Relaxed structures: Si3GeSn2

In Si3GeSn2, every Si atom was replaced by Hf, Ta or Pb. Each began in the structure of Si3GeSn2, and the atoms and the lattice relaxed within its symmetry.

Si3GeSn2 (P3m1), relaxed in r2SCAN (VASP):
{"group": "P3m1", "cell": {"a": 4.101, "c": 20.624}, "sites": [["Ge", "1a", 0, 0, 0.3289], ["Ge", "1a", 0, 0, 0.5155], ["Si", "1a", 0, 0, 0.6329], ["Si", "1a", 0, 0, 0.8619], ["Si", "1a", 0, 0, 0.9766], ["Si", "1c", "2/3", "1/3", 0.01], ["Si", "1c", "2/3", "1/3", 0.3643], ["Si", "1c", "2/3", "1/3", 0.4792], ["Sn", "1a", 0, 0, 0.2007], ["Sn", "1c", "2/3", "1/3", 0.1357], ["Sn", "1c", "2/3", "1/3", 0.6785], ["Sn", "1c", "2/3", "1/3", 0.8157]]}

Si3GeSn2 (P3m1), relaxed in PBEsol (GPAW):
{"group": "P3m1", "cell": {"a": 4.092, "c": 20.555}, "sites": [["Ge", "1a", 0, 0, 0.3288], ["Ge", "1a", 0, 0, 0.5154], ["Si", "1a", 0, 0, 0.6333], ["Si", "1a", 0, 0, 0.8619], ["Si", "1a", 0, 0, 0.9769], ["Si", "1c", "2/3", "1/3", 0.0096], ["Si", "1c", "2/3", "1/3", 0.3641], ["Si", "1c", "2/3", "1/3", 0.4793], ["Sn", "1a", 0, 0, 0.2006], ["Sn", "1c", "2/3", "1/3", 0.1354], ["Sn", "1c", "2/3", "1/3", 0.679], ["Sn", "1c", "2/3", "1/3", 0.8157]]}

Si3GeSn2 (P3m1), relaxed in AM05 (VASP):
{"group": "P3m1", "cell": {"a": 4.103, "c": 20.609}, "sites": [["Ge", "1a", 0, 0, 0.329], ["Ge", "1a", 0, 0, 0.5152], ["Si", "1a", 0, 0, 0.633], ["Si", "1a", 0, 0, 0.8622], ["Si", "1a", 0, 0, 0.9769], ["Si", "1c", "2/3", "1/3", 0.0094], ["Si", "1c", "2/3", "1/3", 0.3643], ["Si", "1c", "2/3", "1/3", 0.4792], ["Sn", "1a", 0, 0, 0.2005], ["Sn", "1c", "2/3", "1/3", 0.1354], ["Sn", "1c", "2/3", "1/3", 0.6789], ["Sn", "1c", "2/3", "1/3", 0.816]]}

Hf3GeSn2 (P3m1), unstable to distortion according to a learned potential, relaxed in PBEsol (GPAW):
{"group": "P3m1", "cell": {"a": 4.359, "c": 19.732}, "sites": [["Ge", "1a", 0, 0, 0.3524], ["Ge", "1a", 0, 0, 0.4789], ["Hf", "1a", 0, 0, 0.0438], ["Hf", "1a", 0, 0, 0.6143], ["Hf", "1a", 0, 0, 0.8925], ["Hf", "1c", "2/3", "1/3", 0.2954], ["Hf", "1c", "2/3", "1/3", 0.5234], ["Hf", "1c", "2/3", "1/3", 0.9697], ["Sn", "1a", 0, 0, 0.2041], ["Sn", "1c", "2/3", "1/3", 0.127], ["Sn", "1c", "2/3", "1/3", 0.6792], ["Sn", "1c", "2/3", "1/3", 0.8195]]}

Pb3GeSn2 (P3m1), unstable to distortion according to a learned potential, relaxed in r2SCAN (VASP):
{"group": "P3m1", "cell": {"a": 4.656, "c": 23.187}, "sites": [["Ge", "1a", 0, 0, 0.3136], ["Ge", "1a", 0, 0, 0.5174], ["Pb", "1a", 0, 0, 0.6363], ["Pb", "1a", 0, 0, 0.8502], ["Pb", "1a", 0, 0, 0.9792], ["Pb", "1c", "2/3", "1/3", 0.0308], ["Pb", "1c", "2/3", "1/3", 0.3501], ["Pb", "1c", "2/3", "1/3", 0.4811], ["Sn", "1a", 0, 0, 0.1979], ["Sn", "1c", "2/3", "1/3", 0.1567], ["Sn", "1c", "2/3", "1/3", 0.6821], ["Sn", "1c", "2/3", "1/3", 0.8045]]}

Pb3GeSn2 (P3m1), unstable to distortion according to a learned potential, relaxed in PBEsol (GPAW):
{"group": "P3m1", "cell": {"a": 4.621, "c": 23.001}, "sites": [["Ge", "1a", 0, 0, 0.3141], ["Ge", "1a", 0, 0, 0.5169], ["Pb", "1a", 0, 0, 0.6361], ["Pb", "1a", 0, 0, 0.8503], ["Pb", "1a", 0, 0, 0.9791], ["Pb", "1c", "2/3", "1/3", 0.031], ["Pb", "1c", "2/3", "1/3", 0.3501], ["Pb", "1c", "2/3", "1/3", 0.4809], ["Sn", "1a", 0, 0, 0.198], ["Sn", "1c", "2/3", "1/3", 0.1568], ["Sn", "1c", "2/3", "1/3", 0.6821], ["Sn", "1c", "2/3", "1/3", 0.8046]]}

Pb3GeSn2 (P3m1), unstable to distortion according to a learned potential, relaxed in AM05 (VASP):
{"group": "P3m1", "cell": {"a": 4.657, "c": 23.125}, "sites": [["Ge", "1a", 0, 0, 0.3135], ["Ge", "1a", 0, 0, 0.5172], ["Pb", "1a", 0, 0, 0.6368], ["Pb", "1a", 0, 0, 0.8505], ["Pb", "1a", 0, 0, 0.9795], ["Pb", "1c", "2/3", "1/3", 0.0304], ["Pb", "1c", "2/3", "1/3", 0.3498], ["Pb", "1c", "2/3", "1/3", 0.4809], ["Sn", "1a", 0, 0, 0.1975], ["Sn", "1c", "2/3", "1/3", 0.1566], ["Sn", "1c", "2/3", "1/3", 0.6824], ["Sn", "1c", "2/3", "1/3", 0.805]]}
